Crystal record: V3Mo3Al2C4 (P-3m1)

This crystal was built from Ta3Mo3Al2C4 (P-3m1; itself made from Ta3AlC2 by substitution) by replacing Ta by V.

The geometry is from r2SCAN (our DFT code, 500 eV cutoff) under symmetry constraints. Values from the hybrid HSE06 (our DFT code) and PBEsol (our DFT code) follow a separate relaxation.

Computing times, on virtual CPUs of a shared AMD EPYC server
Method | k-points | One run
r2SCAN (our DFT code) | 13×13×2 | 52 s on 1 CPU
r2SCAN (GPAW) | 13×13×2 | not given
PBEsol (our DFT code) | 13×13×2 | 27 s on 1 CPU
r2SCAN+SOC (our DFT code) | 13×13×2 | 56 s on 2 CPUs
HSE06 (our DFT code) | 12×12×2 | 38 s on 6 CPUs
HISS (our DFT code) | 12×12×2 | 34 s on 6 CPUs
One run is the wall time to compute the 12-atom cell from scratch, at fixed geometry with those k-points, plus any analysis of its bands, orbitals and charges, which differs between methods.

The formation energy's elemental references include diamond-cubic C. HSE06 tends to make a metal's bands too wide and its moments too large, so a GGA is often nearer to measurement. The density of states is a broadened average over interpolated bands, and can be 20% or more from the value at the Fermi level itself.

data_V3Mo3Al2C4
_symmetry_space_group_name_H-M 'P-3m1'
_symmetry_Int_Tables_number 164
_cell_length_a 2.975
_cell_length_b 2.975
_cell_length_c 18.27
_cell_angle_alpha 90
_cell_angle_beta 90
_cell_angle_gamma 120
loop_
_atom_site_label
_atom_site_fract_x
_atom_site_fract_y
_atom_site_fract_z
C1 0.6667 0.3333 0.4329
C2 0.6667 0.3333 0.0729
Al1 0 0 0.2592
Mo1 0.3333 0.6667 0.1375
Mo2 0 0 0
V1 0.3333 0.6667 0.3764
V2 0 0 0.5

Property | r2SCAN | HSE06 | PBEsol
Formation energy (eV/atom) | −0.346 | −0.335 | −0.336
Volume per atom (Å³) | 11.67 | 11.44 | 11.49
Bulk modulus (GPa) | n/a | n/a | 217
Density of states within 0.4 eV of E_F (states/eV per atom) | 0.66 | 0.49 | 0.68
Shear modulus (GPa) | n/a | n/a | 135
Debye temperature from elasticity (K) | n/a | n/a | 664

It has no band gap in r2SCAN, and the states at the Fermi level are mainly Mo d and V d. It has none in HSE06 or HISS either.

At 0 K, PBEsol finds an imaginary vibration in a supercell of 600 atoms, which may only come from too few k-points.